Crystal record: HfZr3S6Se2 (P3m1)

This crystal was modelled from HfSn3S6Se2 (P3m1; itself made from SnS2 by substitution) by replacing Sn by Zr.

How was it computed?
Structure relaxed by r2SCAN+rVV10 in the program VASP. Also run on that structure: the hybrid HSE06 (VASP). Relaxed separately: rev-vdW-DF2 (VASP).

Computing times, on virtual CPUs of a shared Intel Xeon server
Method | k-points | One run
r2SCAN+rVV10 (VASP) | 10×10×1 | 6 min on 2 CPUs
rev-vdW-DF2 (VASP) | 10×10×1 | 2.2 min on 4 CPUs
r2SCAN (VASP) | 10×10×1 | 37 min on 1 CPU
TM (VASP) | 10×10×1 | 4.7 min on 1 CPU
r2SCAN0 (VASP) | 4×4×1 | 3 min on 8 CPUs
HSE06 (VASP) | 4×4×1 | 3.6 min on 8 CPUs
HSE06+BSE (VASP) | 9×9×1 | 26 min on 16 CPUs
One run is the wall time to compute the 12-atom cell from scratch, at fixed geometry with those k-points, plus any analysis of its bands, orbitals and charges, which differs between methods. Semilocal runs correct the energies, forces and stresses of HSE06 (VASP) for a coarse k-mesh, and a single run's time leaves them out. The time of a method with +BSE in its name includes its semilocal bands and screening, but not the run whose gap it borrows.

The formation energy's elemental references include the S8 molecule. Optical values are for the mean permittivity over polarisations, from direct transitions, broadened by 0.1 eV or more, and lack excitons, local fields and phonons. They have a k-mesh of their own (14×14×2), which can leave them a few per cent off. For HSE06 they come from the transitions of r2SCAN+rVV10, all moved by the difference between the direct gaps, which can jump by a few tenths of an eV where that gap changes its k-point or its bands. The onset of absorption is not the band gap. In tests on known crystals, it was typically 23% too low in PBEsol and 8% too low in r2SCAN, but 9% too high with the hybrid HSE06. In tests on transparent crystals, the index at 589 nm was typically 11% too high in PBEsol and 6% too high in r2SCAN, and 3 or 4% off with the hybrid HSE06. The HSE06 k-mesh is coarse, which can put its gap about 0.05 eV off.

Where are the atoms?
The crystal is trigonal (P3m1). Its primitive cell in extended XYZ format, in Å:
12
Lattice="1.8458 0 3.197 -3.6916 0 0 0 -24.0569 0" pbc="T T T"
S 0 -9.075 0
S -1.846 -6.205 1.066
S 0 -20.86 0
S 0 -14.931 2.131
S -1.846 -12.123 1.066
S -1.846 -17.99 1.066
Se 0 -3.119 2.131
Se -1.846 -23.951 1.066
Zr 0 -7.642 2.131
Zr 0 -1.508 0
Zr 0 -19.425 2.131
Hf 0 -13.528 0

Hf has 6 S at 2.55 Å.

What does the calculation predict?
Property | r2SCAN+rVV10 | HSE06 | rev-vdW-DF2
Band gap (eV) | 0.46 | 0.83 | 0.08
Formation energy (eV/atom) | −1.787 | n/a | −1.619
Volume per atom (Å³) | 23.66 | n/a | 23.28
Onset of strong absorption (10 per μm), in eV | 1.74 | 2.12 | 1.39
Reflectance at 589 nm (%) | 34.6 | 33.1 | 40.2
Refractive index at 589 nm | 3.46 | 3.65 | 3.94

In r2SCAN+rVV10 the gap is indirect; the valence edge is mainly Se p; the conduction edge is mainly Zr d. r2SCAN0 typically makes a semiconductor's gap 0.7 eV too wide. The hybrid r2SCAN0 in the program VASP disagrees on the band gap, giving 1.79 eV.